Relaxed structures: SrTiO3

In SrTiO3, every Ti atom was replaced by Zr, Sn or Hf. Each began in the structure of SrTiO3, and the atoms and the lattice relaxed within its symmetry.

SrTiO3 (I4/mcm), relaxed in PBE (VASP):
{"group": "I4/mcm", "cell": {"a": 5.564, "c": 7.9}, "sites": [["O", "4a", 0, 0, 0.25], ["O", "8h", 0.2297, 0.2703, 0], ["Sr", "4b", 0, 0.5, 0.25], ["Ti", "4c", 0, 0, 0]]}

SrTiO3 (I4/mcm), relaxed in PBEsol (CP2K):
{"group": "I4/mcm", "cell": {"a": 5.521, "c": 7.825}, "sites": [["O", "4a", 0, 0, 0.25], ["O", "8h", 0.2358, 0.2642, 0], ["Sr", "4b", 0, 0.5, 0.25], ["Ti", "4c", 0, 0, 0]]}

SrZrO3 (I4/mcm), unstable to distortion according to a learned potential, relaxed in PBE (VASP):
{"group": "I4/mcm", "cell": {"a": 5.815, "c": 8.403}, "sites": [["O", "4a", 0, 0, 0.25], ["O", "8h", 0.1929, 0.3071, 0], ["Sr", "4b", 0, 0.5, 0.25], ["Zr", "4c", 0, 0, 0]]}

SrZrO3 (I4/mcm), unstable to distortion according to a learned potential, relaxed in PBEsol (CP2K):
{"group": "I4/mcm", "cell": {"a": 5.776, "c": 8.367}, "sites": [["O", "4a", 0, 0, 0.25], ["O", "8h", 0.192, 0.308, 0], ["Sr", "4b", 0, 0.5, 0.25], ["Zr", "4c", 0, 0, 0]]}

SrSnO3 (I4/mcm), unstable to distortion according to a learned potential, relaxed in PBE (VASP):
{"group": "I4/mcm", "cell": {"a": 5.742, "c": 8.348}, "sites": [["O", "4a", 0, 0, 0.25], ["O", "8h", 0.1934, 0.3066, 0], ["Sn", "4c", 0, 0, 0], ["Sr", "4b", 0, 0.5, 0.25]]}

SrSnO3 (I4/mcm), unstable to distortion according to a learned potential, relaxed in PBEsol (CP2K):
{"group": "I4/mcm", "cell": {"a": 5.727, "c": 8.398}, "sites": [["O", "4a", 0, 0, 0.25], ["O", "8h", 0.1869, 0.3131, 0], ["Sn", "4c", 0, 0, 0], ["Sr", "4b", 0, 0.5, 0.25]]}

SrHfO3 (I4/mcm), relaxed in PBE (VASP):
{"group": "I4/mcm", "cell": {"a": 5.779, "c": 8.325}, "sites": [["Hf", "4c", 0, 0, 0], ["O", "4a", 0, 0, 0.25], ["O", "8h", 0.1979, 0.3021, 0], ["Sr", "4b", 0, 0.5, 0.25]]}

SrSnO3 (I4/mcm), held on the lattice of SrTiO3, relaxed in PBE (VASP):
{"group": "I4/mcm", "cell": {"a": 5.564, "c": 7.9}, "sites": [["O", "4a", 0, 0, 0.25], ["O", "8h", 0.1928, 0.3072, 0], ["Sn", "4c", 0, 0, 0], ["Sr", "4b", 0, 0.5, 0.25]]}

SrSnO3 (I4/mcm), held on the lattice of SrTiO3, relaxed in PBEsol (CP2K):
{"group": "I4/mcm", "cell": {"a": 5.52, "c": 7.827}, "sites": [["O", "4a", 0, 0, 0.25], ["O", "8h", 0.1893, 0.3107, 0], ["Sn", "4c", 0, 0, 0], ["Sr", "4b", 0, 0.5, 0.25]]}
